Relaxed structures: CaSO4

In CaSO4, one S atom in 6 was replaced by V, Se or Ta. All runs used one cell of 36 atoms, in which the atoms and the lattice relaxed.

CaSO4 (P6422), relaxed in r2SCAN+D3(BJ):
{"group": "P6_422", "cell": {"a": 6.957, "c": 6.262}, "sites": [["Ca", "3d", 0, 0.5, "5/6"], ["O", "12k", 0.1365, 0.4466, 0.1915], ["S", "3c", 0, 0.5, "1/3"]]}

V substituting for S in CaSO4 (P6422), 1 in 6, spin-polarized, relaxed in r2SCAN:
{"group": "C222", "cell": {"a": 6.999, "b": 12.251, "c": 12.729}, "sites": [["Ca", "4i", 0, 0, 0.2524], ["Ca", "4k", 0.25, 0.25, 0.4164], ["Ca", "4k", 0.25, 0.25, 0.9097], ["O", "8l", 0.086, 0.2731, 0.0977], ["O", "8l", 0.0878, 0.2775, 0.5916], ["O", "8l", 0.1204, 0.0679, 0.43], ["O", "8l", 0.1393, 0.0744, 0.9178], ["O", "8l", 0.205, 0.1568, 0.7305], ["O", "8l", 0.2123, 0.1558, 0.2375], ["S", "2d", 0, 0, 0.5], ["S", "4k", 0.25, 0.25, 0.1676], ["S", "4k", 0.25, 0.25, 0.6613], ["V", "2a", 0, 0, 0]]}

V substituting for S in CaSO4 (P6422), 1 in 6, spin-polarized, relaxed in PBEsol:
{"group": "C222", "cell": {"a": 6.995, "b": 12.207, "c": 12.685}, "sites": [["Ca", "4i", 0, 0, 0.2501], ["Ca", "4k", 0.25, 0.25, 0.4163], ["Ca", "4k", 0.25, 0.25, 0.9099], ["O", "8l", 0.0854, 0.2737, 0.0971], ["O", "8l", 0.0871, 0.2778, 0.5907], ["O", "8l", 0.121, 0.0683, 0.4293], ["O", "8l", 0.1388, 0.0749, 0.9172], ["O", "8l", 0.205, 0.1561, 0.731], ["O", "8l", 0.2117, 0.1552, 0.2384], ["S", "2d", 0, 0, 0.5], ["S", "4k", 0.25, 0.25, 0.1676], ["S", "4k", 0.25, 0.25, 0.6611], ["V", "2a", 0, 0, 0]]}

V substituting for S in CaSO4 (P6422), 1 in 6, spin-polarized, relaxed in r2SCAN+D3(BJ):
{"group": "C222", "cell": {"a": 6.969, "b": 12.199, "c": 12.69}, "sites": [["Ca", "4i", 0, 0, 0.2523], ["Ca", "4k", 0.25, 0.25, 0.4163], ["Ca", "4k", 0.25, 0.25, 0.91], ["O", "8l", 0.0856, 0.2732, 0.0974], ["O", "8l", 0.0874, 0.2779, 0.5915], ["O", "8l", 0.121, 0.068, 0.4299], ["O", "8l", 0.1405, 0.0741, 0.9176], ["O", "8l", 0.2049, 0.1565, 0.7307], ["O", "8l", 0.2126, 0.1554, 0.2375], ["S", "2d", 0, 0, 0.5], ["S", "4k", 0.25, 0.25, 0.1675], ["S", "4k", 0.25, 0.25, 0.6613], ["V", "2a", 0, 0, 0]]}

V substituting for S in CaSO4 (P6422), 1 in 6, spin-polarized, relaxed in HSE06:
{"group": "C222", "cell": {"a": 7.002, "b": 12.299, "c": 12.797}, "sites": [["Ca", "4i", 0, 0, 0.2546], ["Ca", "4k", 0.25, 0.25, 0.4164], ["Ca", "4k", 0.25, 0.25, 0.9085], ["O", "8l", 0.0867, 0.2729, 0.0985], ["O", "8l", 0.0884, 0.2767, 0.5924], ["O", "8l", 0.1198, 0.0673, 0.4307], ["O", "8l", 0.1384, 0.0741, 0.9193], ["O", "8l", 0.2059, 0.1574, 0.7302], ["O", "8l", 0.2118, 0.1565, 0.2369], ["S", "2d", 0, 0, 0.5], ["S", "4k", 0.25, 0.25, 0.1677], ["S", "4k", 0.25, 0.25, 0.6615], ["V", "2a", 0, 0, 0]]}

Se substituting for S in CaSO4 (P6422), 1 in 6, relaxed in r2SCAN:
{"group": "C222", "cell": {"a": 6.983, "b": 12.224, "c": 12.672}, "sites": [["Ca", "4i", 0, 0, 0.2546], ["Ca", "4k", 0.25, 0.25, 0.4163], ["Ca", "4k", 0.25, 0.25, 0.9131], ["O", "8l", 0.087, 0.2753, 0.0965], ["O", "8l", 0.0871, 0.2762, 0.5935], ["O", "8l", 0.1209, 0.0678, 0.4298], ["O", "8l", 0.1347, 0.0712, 0.9195], ["O", "8l", 0.2077, 0.1562, 0.7336], ["O", "8l", 0.2088, 0.1561, 0.2372], ["S", "2d", 0, 0, 0.5], ["S", "4k", 0.25, 0.25, 0.167], ["S", "4k", 0.25, 0.25, 0.6638], ["Se", "2a", 0, 0, 0]]}

Se substituting for S in CaSO4 (P6422), 1 in 6, relaxed in PBEsol:
{"group": "C222", "cell": {"a": 6.972, "b": 12.207, "c": 12.629}, "sites": [["Ca", "4i", 0, 0, 0.2547], ["Ca", "4k", 0.25, 0.25, 0.4163], ["Ca", "4k", 0.25, 0.25, 0.9131], ["O", "8l", 0.0861, 0.2754, 0.0957], ["O", "8l", 0.0863, 0.2764, 0.5927], ["O", "8l", 0.1216, 0.0681, 0.429], ["O", "8l", 0.1357, 0.0714, 0.9183], ["O", "8l", 0.2075, 0.1557, 0.7343], ["O", "8l", 0.2089, 0.1556, 0.2381], ["S", "2d", 0, 0, 0.5], ["S", "4k", 0.25, 0.25, 0.167], ["S", "4k", 0.25, 0.25, 0.6638], ["Se", "2a", 0, 0, 0]]}

Se substituting for S in CaSO4 (P6422), 1 in 6, relaxed in r2SCAN+D3(BJ):
{"group": "C222", "cell": {"a": 6.953, "b": 12.171, "c": 12.636}, "sites": [["Ca", "4i", 0, 0, 0.2545], ["Ca", "4k", 0.25, 0.25, 0.4163], ["Ca", "4k", 0.25, 0.25, 0.9131], ["O", "8l", 0.0865, 0.2755, 0.0963], ["O", "8l", 0.0867, 0.2765, 0.5934], ["O", "8l", 0.1215, 0.0679, 0.4297], ["O", "8l", 0.1357, 0.0711, 0.9193], ["O", "8l", 0.2077, 0.1559, 0.7337], ["O", "8l", 0.209, 0.1557, 0.2373], ["S", "2d", 0, 0, 0.5], ["S", "4k", 0.25, 0.25, 0.1669], ["S", "4k", 0.25, 0.25, 0.6638], ["Se", "2a", 0, 0, 0]]}

Se substituting for S in CaSO4 (P6422), 1 in 6, relaxed in HSE06:
{"group": "C222", "cell": {"a": 6.995, "b": 12.247, "c": 12.741}, "sites": [["Ca", "4i", 0, 0, 0.2547], ["Ca", "4k", 0.25, 0.25, 0.4163], ["Ca", "4k", 0.25, 0.25, 0.9127], ["O", "8l", 0.0878, 0.2751, 0.0974], ["O", "8l", 0.0879, 0.2759, 0.5941], ["O", "8l", 0.1201, 0.0674, 0.4305], ["O", "8l", 0.1335, 0.0711, 0.9205], ["O", "8l", 0.2078, 0.1568, 0.7327], ["O", "8l", 0.209, 0.1567, 0.2367], ["S", "2d", 0, 0, 0.5], ["S", "4k", 0.25, 0.25, 0.1671], ["S", "4k", 0.25, 0.25, 0.6637], ["Se", "2a", 0, 0, 0]]}

Ta substituting for S in CaSO4 (P6422), 1 in 6, spin-polarized, relaxed in r2SCAN:
{"group": "C222", "cell": {"a": 7.007, "b": 12.297, "c": 12.972}, "sites": [["Ca", "4i", 0, 0, 0.2562], ["Ca", "4k", 0.25, 0.25, 0.4161], ["Ca", "4k", 0.25, 0.25, 0.8968], ["O", "8l", 0.0854, 0.272, 0.1018], ["O", "8l", 0.0884, 0.2786, 0.5878], ["O", "8l", 0.1201, 0.0678, 0.4313], ["O", "8l", 0.1493, 0.0771, 0.9094], ["O", "8l", 0.2024, 0.1575, 0.7236], ["O", "8l", 0.2134, 0.156, 0.2388], ["S", "2d", 0, 0, 0.5], ["S", "4k", 0.25, 0.25, 0.1698], ["S", "4k", 0.25, 0.25, 0.6559], ["Ta", "2a", 0, 0, 0]]}

Ta substituting for S in CaSO4 (P6422), 1 in 6, spin-polarized, relaxed in PBEsol:
{"group": "C222", "cell": {"a": 7.0, "b": 12.251, "c": 12.943}, "sites": [["Ca", "4i", 0, 0, 0.2545], ["Ca", "4k", 0.25, 0.25, 0.4161], ["Ca", "4k", 0.25, 0.25, 0.8957], ["O", "8l", 0.0845, 0.2727, 0.102], ["O", "8l", 0.0877, 0.279, 0.5868], ["O", "8l", 0.1207, 0.0683, 0.4306], ["O", "8l", 0.1489, 0.0776, 0.9088], ["O", "8l", 0.2022, 0.1568, 0.7239], ["O", "8l", 0.2127, 0.1554, 0.2402], ["S", "2d", 0, 0, 0.5], ["S", "4k", 0.25, 0.25, 0.1703], ["S", "4k", 0.25, 0.25, 0.6555], ["Ta", "2a", 0, 0, 0]]}

Ta substituting for S in CaSO4 (P6422), 1 in 6, spin-polarized, relaxed in r2SCAN+D3(BJ):
{"group": "C222", "cell": {"a": 6.977, "b": 12.249, "c": 12.915}, "sites": [["Ca", "4i", 0, 0, 0.2561], ["Ca", "4k", 0.25, 0.25, 0.4158], ["Ca", "4k", 0.25, 0.25, 0.8982], ["O", "8l", 0.0849, 0.2718, 0.1006], ["O", "8l", 0.088, 0.2791, 0.5877], ["O", "8l", 0.1207, 0.0679, 0.431], ["O", "8l", 0.1509, 0.0766, 0.909], ["O", "8l", 0.202, 0.1572, 0.724], ["O", "8l", 0.2141, 0.1555, 0.2384], ["S", "2d", 0, 0, 0.5], ["S", "4k", 0.25, 0.25, 0.1691], ["S", "4k", 0.25, 0.25, 0.6561], ["Ta", "2a", 0, 0, 0]]}

Ta substituting for S in CaSO4 (P6422), 1 in 6, spin-polarized, relaxed in HSE06:
{"group": "C222", "cell": {"a": 7.005, "b": 12.325, "c": 13.12}, "sites": [["Ca", "4i", 0, 0, 0.26], ["Ca", "4k", 0.25, 0.25, 0.416], ["Ca", "4k", 0.25, 0.25, 0.8906], ["O", "8l", 0.0852, 0.2715, 0.1058], ["O", "8l", 0.0887, 0.2776, 0.5882], ["O", "8l", 0.1196, 0.0672, 0.4323], ["O", "8l", 0.1486, 0.0775, 0.9108], ["O", "8l", 0.2039, 0.1579, 0.7222], ["O", "8l", 0.2136, 0.1564, 0.2403], ["S", "2d", 0, 0, 0.5], ["S", "4k", 0.25, 0.25, 0.1723], ["S", "4k", 0.25, 0.25, 0.6552], ["Ta", "2a", 0, 0, 0]]}
